Relaxed structures: Au2In6Sn

Films of Au2In6Sn with (10-10) faces were cut to different thicknesses. Each has the bulk's composition, and bare surfaces. Indices refer to the conventional cell of the ordered crystal (P-3m1). On the cubic axes of the simpler crystal in which Sn and Au aren't told apart, (10-10) is of the type {211}. The in-plane lattice was held at the bulk's, and all atoms relaxed.

Au2In6Sn (P-3m1), relaxed in r2SCAN:
{"group": "P-3m1", "cell": {"a": 4.674, "c": 12.244}, "sites": [["Au", "2d", "1/3", "2/3", 0.1555], ["In", "2c", 0, 0, 0.2328], ["In", "2d", "1/3", "2/3", 0.3867], ["In", "2d", "1/3", "2/3", 0.9237], ["Sn", "1b", 0, 0, 0.5]]}

Au2In6Sn (P-3m1), relaxed in PBEsol:
{"group": "P-3m1", "cell": {"a": 4.646, "c": 12.171}, "sites": [["Au", "2d", "1/3", "2/3", 0.1557], ["In", "2c", 0, 0, 0.2337], ["In", "2d", "1/3", "2/3", 0.3869], ["In", "2d", "1/3", "2/3", 0.9236], ["Sn", "1b", 0, 0, 0.5]]}

The (10-10) surface of Au2In6Sn (P-3m1), 4.0 Å film, relaxed in r2SCAN:
9
Lattice="4.6746 0 0 0 12.2444 0 0 0 15.682" pbc="T T F"
In 0 12.018 6.025
In 0 4.698 6.621
In 2.337 9.182 7.137
Au 0 2.055 7.595
Sn 2.337 6.122 7.841
Au 0 10.189 8.087
In 2.337 3.062 8.545
In 0 7.547 9.061
In 0 0.226 9.657

The (10-10) surface of Au2In6Sn (P-3m1), 4.0 Å film, relaxed in PBEsol:
9
Lattice="4.6455 0 0 0 12.1712 0 0 0 15.682" pbc="T T F"
In 0 11.71 6.129
In 0 4.722 6.594
Au 0 2.043 7.309
In 2.323 9.19 7.254
Sn 2.323 6.086 7.841
In 2.323 2.981 8.428
Au 0 10.128 8.373
In 0 7.45 9.088
In 0 0.462 9.553

The (10-10) surface of Au2In6Sn (P-3m1), 8.0 Å film, relaxed in r2SCAN:
18
Lattice="4.6746 0 0 0 12.2444 0 0 0 19.7051" pbc="T T F"
In 0 11.556 6.579
In 0 4.879 6.713
Au 0 2.038 6.902
In 2.337 9.582 7.463
Sn 2.337 6.578 7.573
In 2.337 2.924 7.88
Au 0 10.189 9.108
In 0 7.317 9.448
In 0 0.957 9.485
In 2.337 11.287 10.22
In 2.337 4.927 10.257
Au 2.337 2.056 10.597
In 0 9.32 11.825
Sn 0 5.666 12.132
In 0 2.662 12.242
Au 2.337 10.207 12.803
In 2.337 7.366 12.992
In 2.337 0.688 13.126

The (10-10) surface of Au2In6Sn (P-3m1), 8.0 Å film, relaxed in PBEsol:
18
Lattice="4.6455 0 0 0 12.1712 0 0 0 19.7051" pbc="T T F"
In 0 11.475 6.603
In 0 4.84 6.79
Au 0 2.013 6.887
In 2.323 9.523 7.51
Sn 2.323 6.541 7.573
In 2.323 2.901 7.877
Au 0 10.12 9.127
In 0 0.945 9.465
In 0 7.263 9.464
In 2.323 4.908 10.241
In 2.323 11.226 10.24
Au 2.323 2.051 10.578
In 0 9.27 11.828
Sn 0 5.63 12.132
In 0 2.648 12.195
Au 2.323 10.158 12.818
In 2.323 7.331 12.915
In 2.323 0.696 13.102

The (10-10) surface of Au2In6Sn (P-3m1), 12.1 Å film, relaxed in r2SCAN:
27
Lattice="4.6746 0 0 0 12.2444 0 0 0 23.7281" pbc="T T F"
In 0 4.841 6.521
In 0 11.552 6.466
Au 0 2.028 6.806
Sn 2.337 6.491 7.62
In 2.337 9.658 7.579
In 2.337 2.891 7.858
In 0 7.598 9.127
Au 0 10.409 9.185
In 0 0.981 9.385
In 2.337 4.944 10.295
In 2.337 11.344 10.5
Au 2.337 2.06 10.615
In 0 9.27 11.801
In 0 2.974 11.927
Sn 0 6.122 11.864
Au 2.337 10.185 13.113
In 2.337 0.9 13.228
In 2.337 7.301 13.433
In 0 11.263 14.343
Au 0 1.836 14.543
In 0 4.646 14.601
In 2.337 9.353 15.87
In 2.337 2.586 16.149
Sn 2.337 5.753 16.108
Au 0 10.217 16.922
In 0 7.403 17.207
In 0 0.693 17.262

The (10-10) surface of Au2In6Sn (P-3m1), 12.1 Å film, relaxed in PBEsol:
27
Lattice="4.6455 0 0 0 12.1712 0 0 0 23.7281" pbc="T T F"
In 0 11.435 6.512
In 0 4.768 6.63
Au 0 1.969 6.807
Sn 2.323 6.442 7.602
In 2.323 9.573 7.632
In 2.323 2.851 7.863
In 0 7.516 9.153
Au 0 10.31 9.222
In 0 0.951 9.386
In 2.323 4.911 10.283
In 2.323 11.261 10.52
Au 2.323 2.033 10.6
In 0 9.205 11.833
In 0 2.966 11.895
Sn 0 6.086 11.864
Au 2.323 10.138 13.128
In 2.323 0.91 13.208
In 2.323 7.26 13.445
In 0 11.22 14.342
Au 0 1.861 14.506
In 0 4.655 14.576
In 2.323 9.321 15.865
In 2.323 2.598 16.096
Sn 2.323 5.729 16.126
Au 0 10.202 16.921
In 0 7.403 17.098
In 0 0.736 17.216

The (10-10) surface of Au2In6Sn (P-3m1), 16.1 Å film, relaxed in r2SCAN:
36
Lattice="4.6746 0 0 0 12.2444 0 0 0 27.7511" pbc="T T F"
In 0 11.48 6.439
In 0 4.787 6.467
Au 0 1.974 6.804
Sn 2.337 6.474 7.484
In 2.337 9.608 7.542
In 2.337 2.867 7.845
In 0 7.535 9.089
Au 0 10.319 9.178
In 0 0.902 9.362
In 2.337 4.915 10.197
In 2.337 11.29 10.471
Au 2.337 2.008 10.579
Sn 0 6.082 11.795
In 0 2.943 11.884
In 0 9.355 11.851
In 2.337 0.945 13.208
In 2.337 7.456 13.176
Au 2.337 10.323 13.185
In 0 11.3 14.543
Au 0 1.922 14.566
In 0 4.789 14.575
In 2.337 2.89 15.9
In 2.337 9.302 15.867
Sn 2.337 6.162 15.956
Au 0 10.236 17.172
In 0 0.954 17.28
In 0 7.329 17.554
In 2.337 11.343 18.389
Au 2.337 1.925 18.574
In 2.337 4.709 18.663
In 0 9.377 19.906
In 0 2.636 20.209
Sn 0 5.77 20.268
Au 2.337 10.27 20.947
In 2.337 0.764 21.312
In 2.337 7.458 21.284

The (10-10) surface of Au2In6Sn (P-3m1), 16.1 Å film, relaxed in PBEsol:
36
Lattice="4.6455 0 0 0 12.1712 0 0 0 27.7511" pbc="T T F"
In 0 11.38 6.499
In 0 4.73 6.613
Au 0 1.927 6.825
Sn 2.323 6.44 7.498
In 2.323 9.541 7.608
In 2.323 2.828 7.869
In 0 7.467 9.137
Au 0 10.24 9.222
In 0 0.884 9.385
In 2.323 4.882 10.199
In 2.323 11.217 10.51
Au 2.323 1.992 10.588
Sn 0 6.031 11.81
In 0 2.932 11.884
In 0 9.283 11.88
In 2.323 0.936 13.207
In 2.323 7.4 13.173
Au 2.323 10.253 13.205
Au 0 1.919 14.546
In 0 11.235 14.545
In 0 4.771 14.578
In 2.323 2.888 15.871
Sn 2.323 6.14 15.941
In 2.323 9.239 15.868
In 0 0.955 17.241
Au 0 10.179 17.163
In 0 7.29 17.552
In 2.323 11.287 18.366
Au 2.323 1.932 18.529
In 2.323 4.704 18.614
In 0 9.343 19.882
In 0 2.63 20.143
Sn 0 5.731 20.253
Au 2.323 10.244 20.926
In 2.323 7.442 21.138
In 2.323 0.791 21.252
